Relaxed structures: Rb2Pd3Se4

Biaxial strain was applied to Rb2Pd3Se4 in the (001) plane. Positive strain is tensile. Indices refer to the conventional cell of the ordered crystal (C2/c). The atoms and the rest of the lattice relaxed, so that the only stress is the imposed one.

Rb2Pd3Se4 (Fddd), -1.5% biaxial strain in the (001) plane, relaxed in PBEsol (Quantum ESPRESSO):
{"group": "C2/c", "cell": {"a": 10.913, "b": 6.253, "c": 14.723, "beta": 111.74}, "sites": [["Pd", "4e", 0, 0.125, 0.25], ["Pd", "8f", 0.2495, 0.125, 0.749], ["Rb", "8f", 0.0745, 0.375, 0.8991], ["Se", "8f", 0.1057, 0.1282, 0.1291], ["Se", "8f", 0.2266, 0.1219, 0.3709]]}

Rb2Pd3Se4 (Fddd), -0.75% biaxial strain in the (001) plane, relaxed in PBEsol (Quantum ESPRESSO) (doubtful):
{"group": "C2/c", "cell": {"a": 10.996, "b": 6.301, "c": 14.64, "beta": 112.05}, "sites": [["Pd", "4e", 0, 0.125, 0.25], ["Pd", "8f", 0.2495, 0.125, 0.749], ["Rb", "8f", 0.0744, 0.375, 0.8988], ["Se", "8f", 0.1057, 0.1282, 0.1291], ["Se", "8f", 0.2266, 0.1218, 0.3709]]}

Rb2Pd3Se4 (Fddd), +0.75% biaxial strain in the (001) plane, relaxed in PBEsol (Quantum ESPRESSO):
{"group": "C2/c", "cell": {"a": 11.162, "b": 6.396, "c": 14.48, "beta": 112.67}, "sites": [["Pd", "4e", 0, 0.375, 0.75], ["Pd", "8f", 0.2494, 0.375, 0.2489], ["Rb", "8f", 0.0742, 0.125, 0.3984], ["Se", "8f", 0.1056, 0.3718, 0.6291], ["Se", "8f", 0.2265, 0.3782, 0.8709]]}

Rb2Pd3Se4 (Fddd), +1.5% biaxial strain in the (001) plane, relaxed in PBEsol (Quantum ESPRESSO):
{"group": "C2/c", "cell": {"a": 11.245, "b": 6.444, "c": 14.406, "beta": 112.97}, "sites": [["Pd", "4e", 0, 0.3751, 0.75], ["Pd", "8f", 0.2494, 0.3749, 0.2489], ["Rb", "8f", 0.0742, 0.1249, 0.3983], ["Se", "8f", 0.1056, 0.372, 0.6291], ["Se", "8f", 0.2265, 0.3783, 0.8709]]}

Rb2Pd3Se4 (Fddd), +1.5% biaxial strain in the (001) plane, other dimensions held, relaxed in PBEsol (Quantum ESPRESSO) (doubtful):
{"group": "C2/c", "cell": {"a": 11.245, "b": 6.444, "c": 14.588, "beta": 112.62}, "sites": [["Pd", "4e", 0, 0.3752, 0.75], ["Pd", "8f", 0.2494, 0.3748, 0.2488], ["Rb", "8f", 0.0741, 0.1249, 0.3982], ["Se", "8f", 0.1067, 0.3718, 0.6308], ["Se", "8f", 0.2256, 0.3786, 0.8692]]}
